Relaxed structures from a DFT study of Se on As's site in GaAs (F-43m)

They can include metastable forms, forms that only their symmetry keeps from distorting, and reference structures, such as a clean host or a free molecule. Many lattices were held, and may come from another functional.

A supercell with the defect (31 As, 32 Ga and 1 Se atoms, charge +1), relaxed in r2SCAN:
64
Lattice="0 11.3437 0 -11.3437 0 0 0 0 11.3437" pbc="T T T"
Ga -5.66 0 0.001
Ga -2.848 2.835 0.001
Ga 0 5.683 0.001
Ga -8.508 8.495 0.001
Se -9.925 1.418 1.418
As -4.253 1.419 1.417
As -7.084 4.26 1.432
As -1.423 4.26 1.403
As -9.925 7.09 1.417
As -4.253 7.09 1.417
As -7.084 9.92 1.403
As -1.423 9.921 1.432
Ga -2.848 0 2.836
Ga -5.66 2.835 2.836
Ga -8.508 5.683 2.836
Ga -2.84 5.675 2.842
Ga -5.669 8.504 2.843
Ga 0 8.495 2.836
Ga -0.063 2.898 2.898
Ga -8.446 11.281 2.898
As -7.084 1.433 4.259
As -1.423 1.404 4.259
As -9.91 4.26 4.259
As -4.254 4.256 4.255
As -7.088 7.09 4.255
As -1.419 7.091 4.255
As -9.94 9.92 4.259
As -4.253 9.925 4.255
Ga 0 0 5.684
Ga -8.508 2.835 5.684
Ga -2.84 2.841 5.676
Ga -5.67 5.673 5.674
Ga -0.007 5.675 5.676
Ga -8.502 8.504 5.676
Ga -2.838 8.505 5.674
Ga -5.669 11.337 5.676
As -9.925 1.419 7.089
As -4.253 1.419 7.089
As -7.088 4.256 7.089
As -1.419 4.256 7.09
As -9.925 7.09 7.089
As -4.253 7.09 7.089
As -7.088 9.925 7.09
As -1.419 9.925 7.089
Ga -8.509 0 8.496
Ga -5.669 2.841 8.505
Ga 0 2.835 8.496
Ga -8.502 5.675 8.505
Ga -2.838 5.673 8.506
Ga -5.67 8.505 8.506
Ga -0.007 8.504 8.505
Ga -2.84 11.337 8.505
As -7.084 1.404 9.92
As -1.423 1.433 9.92
As -9.94 4.26 9.92
As -4.253 4.256 9.924
As -7.088 7.091 9.924
As -1.419 7.09 9.923
As -9.91 9.921 9.92
As -4.254 9.925 9.924
Ga -8.447 2.897 11.282
Ga -5.669 5.675 11.338
Ga -2.84 8.504 11.338
Ga -0.062 11.281 11.283

A supercell with the defect (107 As, 108 Ga and 1 Se atoms, charge +1), relaxed in r2SCAN:
216
Lattice="0 17.0155 0 -17.0155 0 0 0 0 17.0155" pbc="T T T"
Ga -11.326 0.002 0.001
Ga -2.853 2.834 0.002
Ga -17.013 5.69 0.001
Ga -5.673 5.674 0
Ga -2.837 8.509 0
Ga -11.342 11.342 0
Ga -5.672 11.343 -0.002
Ga -14.181 14.162 0.002
Ga -8.506 14.178 0
Se -15.596 1.419 1.417
As -9.916 1.418 1.418
As -4.263 1.418 1.418
As -12.755 4.261 1.432
As -7.09 4.256 1.418
As -1.424 4.26 1.403
As -15.597 7.099 1.418
As -9.926 7.09 1.419
As -4.254 7.089 1.417
As -12.76 9.926 1.418
As -7.09 9.926 1.418
As -1.42 9.925 1.418
As -15.598 12.752 1.418
As -9.926 12.762 1.417
As -4.254 12.761 1.42
As -12.756 15.592 1.403
As -7.09 15.596 1.418
As -1.425 15.591 1.435
Ga -2.855 0.001 2.835
Ga -11.326 2.835 2.833
Ga -5.677 2.839 2.839
Ga -14.181 5.69 2.834
Ga -8.506 5.674 2.835
Ga -2.842 5.678 2.843
Ga -11.342 8.51 2.835
Ga -5.672 8.508 2.837
Ga -0.003 8.513 2.839
Ga -14.177 11.338 2.839
Ga -8.507 11.343 2.837
Ga -2.838 11.342 2.836
Ga -11.338 14.174 2.843
Ga -5.674 14.177 2.836
Ga 0.001 14.161 2.835
Ga -8.502 17.013 2.839
Ga -0.064 2.899 2.9
Ga -14.117 16.952 2.9
As -12.756 1.433 4.259
As -7.09 1.418 4.256
As -1.425 1.401 4.261
As -15.582 4.26 4.259
As -9.924 4.256 4.256
As -4.256 4.254 4.255
As -12.76 7.092 4.256
As -7.09 7.09 4.254
As -1.419 7.092 4.255
As -15.598 9.925 4.256
As -9.926 9.925 4.254
As -4.255 9.925 4.255
As -12.762 12.759 4.254
As -7.09 12.761 4.255
As -1.421 12.758 4.257
As -15.614 15.591 4.261
As -9.924 15.597 4.254
As -4.257 15.594 4.257
Ga -5.674 0 5.674
Ga 0.001 0.001 5.691
Ga -14.181 2.834 5.689
Ga -8.506 2.836 5.673
Ga -2.842 2.843 5.678
Ga -11.342 5.673 5.673
Ga -5.674 5.675 5.674
Ga -0.007 5.677 5.677
Ga -14.179 8.509 5.673
Ga -8.507 8.508 5.673
Ga -2.839 8.51 5.675
Ga -11.341 11.342 5.674
Ga -5.673 11.343 5.673
Ga 0 11.341 5.674
Ga -14.172 14.174 5.678
Ga -8.506 14.177 5.674
Ga -2.838 14.178 5.674
Ga -11.338 17.008 5.677
As -15.598 1.418 7.099
As -9.926 1.419 7.089
As -4.254 1.416 7.09
As -12.76 4.256 7.092
As -7.09 4.254 7.09
As -1.419 4.254 7.092
As -15.597 7.089 7.089
As -9.926 7.09 7.09
As -4.255 7.09 7.091
As -12.762 9.925 7.09
As -7.09 9.925 7.09
As -1.419 9.925 7.091
As -15.599 12.761 7.09
As -9.925 12.761 7.091
As -4.255 12.761 7.091
As -12.762 15.597 7.092
As -7.09 15.597 7.091
As -1.421 15.595 7.093
Ga -8.507 -0.001 8.508
Ga -2.838 0 8.51
Ga -11.342 2.836 8.509
Ga -5.672 2.838 8.508
Ga -0.003 2.839 8.513
Ga -14.179 5.674 8.509
Ga -8.507 5.673 8.508
Ga -2.838 5.674 8.51
Ga -11.342 8.509 8.508
Ga -5.673 8.509 8.509
Ga -0.001 8.508 8.508
Ga -14.178 11.343 8.508
Ga -8.507 11.343 8.508
Ga -2.837 11.343 8.509
Ga -11.341 14.177 8.51
Ga -5.673 14.178 8.508
Ga 0 14.177 8.51
Ga -14.177 17.013 8.513
As -12.76 1.418 9.926
As -7.09 1.418 9.926
As -1.42 1.418 9.926
As -15.598 4.256 9.926
As -9.925 4.254 9.925
As -4.254 4.254 9.926
As -12.761 7.09 9.925
As -7.09 7.09 9.926
As -1.418 7.09 9.926
As -15.598 9.926 9.926
As -9.926 9.926 9.926
As -4.255 9.925 9.926
As -12.762 12.761 9.926
As -7.09 12.761 9.926
As -1.419 12.76 9.926
As -15.598 15.596 9.926
As -9.926 15.597 9.926
As -4.255 15.597 9.926
Ga -11.342 0.001 11.342
Ga -5.672 -0.001 11.343
Ga -14.176 2.839 11.338
Ga -8.507 2.838 11.343
Ga -2.837 2.836 11.342
Ga -11.34 5.675 11.341
Ga -5.672 5.673 11.343
Ga 0.001 5.674 11.342
Ga -14.178 8.509 11.343
Ga -8.506 8.509 11.342
Ga -2.837 8.508 11.343
Ga -11.342 11.344 11.343
Ga -5.673 11.343 11.343
Ga -0.001 11.343 11.343
Ga -14.18 14.178 11.342
Ga -8.507 14.179 11.343
Ga -2.839 14.177 11.342
Ga -0.003 17.013 11.338
As -15.597 1.418 12.752
As -9.926 1.417 12.762
As -4.254 1.419 12.762
As -12.761 4.255 12.759
As -7.089 4.254 12.761
As -1.42 4.256 12.76
As -15.598 7.09 12.762
As -9.925 7.091 12.76
As -4.254 7.09 12.762
As -12.761 9.926 12.761
As -7.09 9.926 12.761
As -1.418 9.925 12.761
As -15.597 12.762 12.762
As -9.926 12.761 12.762
As -4.255 12.761 12.761
As -12.76 15.596 12.76
As -7.09 15.597 12.761
As -1.419 15.597 12.76
Ga -14.181 0.002 14.161
Ga -8.506 0.001 14.178
Ga -17.013 2.835 14.161
Ga -11.337 2.844 14.173
Ga -5.673 2.836 14.178
Ga -14.171 5.679 14.173
Ga -8.505 5.675 14.176
Ga -2.837 5.673 14.178
Ga -11.34 8.511 14.176
Ga -5.672 8.509 14.178
Ga 0.001 8.51 14.178
Ga -14.179 11.342 14.178
Ga -8.507 11.344 14.178
Ga -2.838 11.342 14.177
Ga -11.342 14.178 14.178
Ga -5.674 14.177 14.177
Ga -0.007 14.174 14.174
Ga -2.842 17.008 14.174
As -12.755 1.404 15.591
As -7.09 1.418 15.596
As -1.424 1.433 15.592
As -15.612 4.261 15.591
As -9.923 4.255 15.596
As -4.256 4.256 15.596
As -12.761 7.093 15.596
As -7.089 7.09 15.597
As -1.42 7.092 15.596
As -15.598 9.926 15.596
As -9.925 9.926 15.597
As -4.254 9.925 15.598
As -12.76 12.759 15.596
As -7.09 12.761 15.598
As -1.419 12.759 15.598
As -15.582 15.592 15.592
As -9.924 15.596 15.596
As -4.256 15.597 15.598
Ga -8.502 2.839 17.012
Ga -14.116 2.899 16.952
Ga -11.337 5.679 17.007
Ga -14.176 8.514 17.012
Ga -8.507 8.509 17.013
Ga -0.003 11.338 17.013
Ga -2.842 14.174 17.008
Ga -5.677 17.013 17.013
Ga -0.064 16.952 16.953

A supercell with the defect (31 As, 32 Ga and 1 Se atoms, charge +1), relaxed in HSE06 with r2SCAN's correction to the forces for the k-mesh:
64
Lattice="0 11.3332 0 -11.3332 0 0 0 0 11.3332" pbc="T T T"
Ga -5.655 0 0
Ga -2.846 2.833 0
Ga 0 5.679 0
Ga -8.5 8.487 0
Se -9.917 1.416 1.417
As -4.25 1.417 1.416
As -7.078 4.255 1.431
As -1.422 4.256 1.401
As -9.916 7.083 1.416
As -4.25 7.084 1.416
As -7.077 9.911 1.401
As -1.422 9.911 1.431
Ga -2.846 0 2.833
Ga -5.655 2.833 2.834
Ga -8.5 5.679 2.834
Ga -2.837 5.67 2.839
Ga -5.664 8.496 2.84
Ga 0 8.488 2.833
Ga -0.061 2.894 2.894
Ga -8.439 11.272 2.894
As -7.077 1.432 4.255
As -1.422 1.402 4.255
As -9.901 4.256 4.255
As -4.25 4.252 4.251
As -7.081 7.084 4.251
As -1.418 7.084 4.251
As -9.931 9.911 4.255
As -4.249 9.915 4.251
Ga 0 0 5.679
Ga -8.5 2.833 5.679
Ga -2.837 2.839 5.67
Ga -5.665 5.668 5.669
Ga -0.006 5.67 5.67
Ga -8.494 8.496 5.67
Ga -2.836 8.498 5.669
Ga -5.664 11.327 5.67
As -9.916 1.417 7.083
As -4.25 1.417 7.083
As -7.081 4.252 7.083
As -1.418 4.252 7.083
As -9.916 7.084 7.083
As -4.25 7.084 7.083
As -7.081 9.915 7.083
As -1.418 9.915 7.083
Ga -8.5 0 8.488
Ga -5.664 2.839 8.497
Ga 0 2.833 8.488
Ga -8.494 5.669 8.497
Ga -2.836 5.668 8.498
Ga -5.665 8.498 8.498
Ga -0.006 8.496 8.497
Ga -2.837 11.327 8.497
As -7.078 1.402 9.911
As -1.422 1.432 9.911
As -9.931 4.256 9.911
As -4.25 4.252 9.915
As -7.081 7.084 9.915
As -1.418 7.084 9.914
As -9.901 9.911 9.911
As -4.25 9.915 9.915
Ga -8.44 2.893 11.273
Ga -5.664 5.669 11.328
Ga -2.837 8.496 11.328
Ga -0.061 11.272 11.273

A supercell with the defect (31 As, 32 Ga and 1 Se atoms, charge +1), relaxed in PBEsol with r2SCAN's correction to the forces for the k-mesh:
64
Lattice="0 11.3667 0 -11.3667 0 0 0 0 11.3667" pbc="T T T"
Ga -5.671 0 0
Ga -2.855 2.842 0
Ga 0 5.696 0
Ga -8.525 8.512 0
Se -9.945 1.421 1.42
As -4.262 1.421 1.42
As -7.098 4.269 1.437
As -1.426 4.269 1.404
As -9.945 7.105 1.42
As -4.262 7.105 1.421
As -7.098 9.941 1.404
As -1.427 9.94 1.437
Ga -2.855 -0.001 2.842
Ga -5.671 2.841 2.842
Ga -8.525 5.696 2.842
Ga -2.845 5.685 2.848
Ga -5.681 8.522 2.848
Ga -0.001 8.511 2.843
Ga -0.059 2.9 2.901
Ga -8.467 11.307 2.901
As -7.098 1.438 4.268
As -1.427 1.404 4.268
As -9.929 4.269 4.268
As -4.262 4.265 4.264
As -7.102 7.105 4.264
As -1.423 7.104 4.265
As -9.962 9.94 4.268
As -4.263 9.944 4.265
Ga -0.001 -0.001 5.697
Ga -8.525 2.842 5.696
Ga -2.845 2.847 5.686
Ga -5.682 5.685 5.686
Ga -0.006 5.685 5.686
Ga -8.519 8.522 5.686
Ga -2.844 8.522 5.686
Ga -5.681 11.361 5.686
As -9.945 1.421 7.103
As -4.262 1.421 7.104
As -7.102 4.265 7.104
As -1.423 4.265 7.104
As -9.946 7.105 7.104
As -4.262 7.105 7.104
As -7.102 9.944 7.104
As -1.423 9.944 7.104
Ga -8.525 0 8.512
Ga -5.681 2.847 8.523
Ga 0 2.841 8.512
Ga -8.519 5.686 8.523
Ga -2.844 5.685 8.523
Ga -5.682 8.523 8.523
Ga -0.006 8.522 8.523
Ga -2.844 11.361 8.523
As -7.098 1.405 9.94
As -1.426 1.438 9.94
As -9.962 4.269 9.939
As -4.262 4.265 9.943
As -7.102 7.105 9.943
As -1.423 7.105 9.943
As -9.929 9.941 9.94
As -4.262 9.944 9.943
Ga -8.467 2.9 11.309
Ga -0.059 11.308 11.309
Ga -5.681 5.686 11.361
Ga -2.845 8.522 11.361
